Mg3Pb3Se5Te (P3m1)

This crystal was derived from Cd3Hg3Se5Te (P3m1; itself made from CdSe by substitution) by replacing Cd by Mg, then replacing Hg by Pb.

Structure relaxed by PBEsol in the program VASP. Relaxed separately: the hybrid HSE06 (VASP) and the machine-learned potential PET-OMat-S+D3(BJ).

Computing times, on virtual CPUs of a shared Intel Xeon server
Method | k-points | One run
PBEsol (VASP) | 6×6×1 | 2.3 min on 1 CPU
r2SCAN (VASP) | 6×6×1 | 4.3 min on 2 CPUs
TM (VASP) | 6×6×1 | 3.7 min on 4 CPUs
HSE06 (VASP) | 4×4×1 | 2.2 min on 16 CPUs
PET-OMat-S+D3(BJ) | n/a | under 1 s on 1 CPU
One run is the wall time to compute the 12-atom cell from scratch, at fixed geometry with those k-points, plus any analysis of its bands, orbitals and charges, which differs between methods. Semilocal runs correct the energies, forces and stresses of HSE06 (VASP) for a coarse k-mesh, and a single run's time leaves them out.

A machine-learned potential finds that this structure, once disturbed, distorts and gains at least 73 meV per atom. Spin-orbit coupling is left out of the properties listed below, though the crystal holds Pb and Te. The HSE06 k-mesh is coarse, which can put its gap about 0.1 eV off.

Method | Band gap (eV) | Formation energy (eV/atom) | Volume per atom (Å³) | Harmonic-mean electron mass (m_e)
PBEsol | 0.82 | −0.683 | 32.31 | 0.621
HSE06 | 1.39 | −0.843 | 33.04 | 0.753
PET-OMat-S+D3(BJ) | n/a | −0.696 | 32.73 | n/a

In PBEsol the gap is indirect. The hybrid B1WC in the program VASP has no result, as it failed a test of convergence.

At 0 K, PBEsol finds a vibration that is very soft or unstable.

data_Mg3Pb3Se5Te
_symmetry_space_group_name_H-M 'P3m1'
_symmetry_Int_Tables_number 156
_cell_length_a 4.284
_cell_length_b 4.284
_cell_length_c 24.393
_cell_angle_alpha 90
_cell_angle_beta 90
_cell_angle_gamma 120
loop_
_atom_site_label
_atom_site_fract_x
_atom_site_fract_y
_atom_site_fract_z
Se1 0.3333 0.6667 0.0249
Se2 0.6667 0.3333 0.2149
Se3 0 0 0.3527
Se4 0.3333 0.6667 0.5428
Se5 0 0 0.8861
Mg1 0 0 0.9944
Mg2 0.6667 0.3333 0.3231
Mg3 0.6667 0.3333 0.8592
Te1 0.6667 0.3333 0.7416
Pb1 0.3333 0.6667 0.1562
Pb2 0 0 0.483
Pb3 0.3333 0.6667 0.6711